Relaxed structures: SnSSe

Sheets with different numbers of (0001) layers were taken from layered SnSSe, stacked as in the bulk. Indices refer to the conventional cell of the ordered crystal (P63mc). Each sheet stands free in vacuum, and its atoms and in-plane lattice relaxed.

SnSSe (P63mc), relaxed in rev-vdW-DF2 (Quantum ESPRESSO):
{"group": "P6_3mc", "cell": {"a": 3.781, "c": 11.934}, "sites": [["S", "2b", "1/3", "2/3", 0.7478], ["Se", "2a", 0, 0, 0.0061], ["Sn", "2b", "1/3", "2/3", 0.3711]]}

SnSSe (P63mc), relaxed in LDA (GPAW):
{"group": "P6_3mc", "cell": {"a": 3.711, "c": 11.527}, "sites": [["S", "2b", "1/3", "2/3", 0.7451], ["Se", "2a", 0, 0, 0.0091], ["Sn", "2b", "1/3", "2/3", 0.3708]]}

A sheet of SnSSe (P63mc), 1 layer, relaxed in LDA (GPAW):
3
Lattice="3.6896 0 0 -1.8448 3.1953 0 0 0 16.085" pbc="T T F"
Se 0 0 6.521
Sn 0 2.13 8.118
S 1.845 1.065 9.563

A sheet of SnSSe (P63mc), 2 layers, relaxed in r2SCAN+D3(BJ) (VASP):
6
Lattice="3.741 0 0 -1.8705 3.2398 0 0 0 22.048" pbc="T T F"
Se 0 0 6.458
Sn 0 2.16 8.055
S 1.871 1.08 9.498
Se 0 0 12.549
Sn 1.871 1.08 14.146
S 0 2.16 15.588

A sheet of SnSSe (P63mc), 2 layers, relaxed in rev-vdW-DF2 (Quantum ESPRESSO):
6
Lattice="3.7719 0 0 -1.886 3.2666 0 0 0 22.048" pbc="T T F"
Se 0 0 6.488
Sn 0 2.178 8.102
S 1.886 1.089 9.576
Se 0 0 12.476
Sn 1.886 1.089 14.093
S 0 2.178 15.559

A sheet of SnSSe (P63mc), 2 layers, relaxed in LDA (GPAW):
6
Lattice="3.7019 0 0 -1.851 3.206 0 0 0 22.048" pbc="T T F"
Se 0 0 6.635
Sn 0 2.137 8.228
S 1.851 1.069 9.68
Se 0 0 12.37
Sn 1.851 1.069 13.971
S 0 2.137 15.41

A sheet of SnSSe (P63mc), 4 layers, relaxed in r2SCAN+D3(BJ) (VASP):
12
Lattice="3.7421 0 0 -1.8711 3.2408 0 0 0 33.9739" pbc="T T F"
Se 0 0 6.343
Sn 0 2.161 7.939
S 1.871 1.08 9.382
Se 0 0 12.432
Sn 1.871 1.08 14.028
S 0 2.161 15.469
Se 0 0 18.508
Sn 0 2.161 20.104
S 1.871 1.08 21.545
Se 0 0 24.586
Sn 1.871 1.08 26.182
S 0 2.161 27.623

A sheet of SnSSe (P63mc), 4 layers, relaxed in rev-vdW-DF2 (Quantum ESPRESSO):
12
Lattice="3.777 0 0 -1.8885 3.271 0 0 0 33.9739" pbc="T T F"
Se 0 0 6.491
Sn 0 2.181 8.104
S 1.888 1.09 9.575
Se 0 0 12.463
Sn 1.888 1.09 14.079
S 0 2.181 15.548
Se 0 0 18.432
Sn 0 2.181 20.048
S 1.888 1.09 21.517
Se 0 0 24.397
Sn 1.888 1.09 26.012
S 0 2.181 27.476

A sheet of SnSSe (P63mc), 4 layers, relaxed in LDA (GPAW):
12
Lattice="3.7074 0 0 -1.8537 3.2107 0 0 0 33.9739" pbc="T T F"
Se 0 0 6.839
Sn 0 2.14 8.43
S 1.854 1.07 9.88
Se 0 0 12.581
Sn 1.854 1.07 14.181
S 0 2.14 15.628
Se 0 0 18.349
Sn 0 2.14 19.948
S 1.854 1.07 21.396
Se 0 0 24.092
Sn 1.854 1.07 25.691
S 0 2.14 27.128
